ZrTiCr2N4 (P4/mmm)

This crystal was modelled from TiCrN2 (P4/mmm; itself made from TiN by substitution) by making a 1 + 1 superlattice of Ti and Zr (001) planes.

VASP relaxed the cell in PBE, with PBE PAW potentials (N, Ti_sv, Cr_pv, Zr_sv), a 520 eV cutoff, Gaussian smearing of 0.1 eV. A copy was also relaxed with the machine-learned potential PET-OMat-S.

Computing times, on virtual CPUs of a shared server
Method | k-points | One run
PBE (VASP) | 12×12×4 | 1.7 min on 4 CPUs
TPSS (VASP) | 12×12×4 | 31 min on 2 CPUs
PET-OMat-S | n/a | under 1 s on 1 CPU
One run is the wall time to compute the 8-atom cell from scratch, at fixed geometry with those k-points, plus any analysis of its bands, orbitals and charges, which differs between methods.

The density of states is a broadened average over interpolated bands, and can be 20% or more from the value at the Fermi level itself. The spins were started parallel, and another order may lie lower.

data_ZrTiCr2N4
_symmetry_space_group_name_H-M 'P4/mmm'
_symmetry_Int_Tables_number 123
_cell_length_a 3.071
_cell_length_b 3.071
_cell_length_c 8.572
_cell_angle_alpha 90
_cell_angle_beta 90
_cell_angle_gamma 90
loop_
_atom_site_label
_atom_site_fract_x
_atom_site_fract_y
_atom_site_fract_z
N1 0 0 0.2591
N2 0.5 0.5 0
N3 0.5 0.5 0.5
Zr1 0 0 0
Ti1 0 0 0.5
Cr1 0.5 0.5 0.2604

Property | PBE | PET-OMat-S
Formation energy (eV/atom) | −1.044 | −1.059
Spin moment per atom (μB) | 0.67 | n/a
Volume per atom (Å³) | 10.11 | 10.13
Bulk modulus (GPa) | n/a | 191
Density of states within 0.4 eV of E_F (states/eV per atom) | 0.38 | n/a

It has no band gap in PBE, and the states at the Fermi level are mainly Cr d and Ti d.

At 0 K, PET-OMat-S finds no imaginary vibration in a supercell of 32 atoms.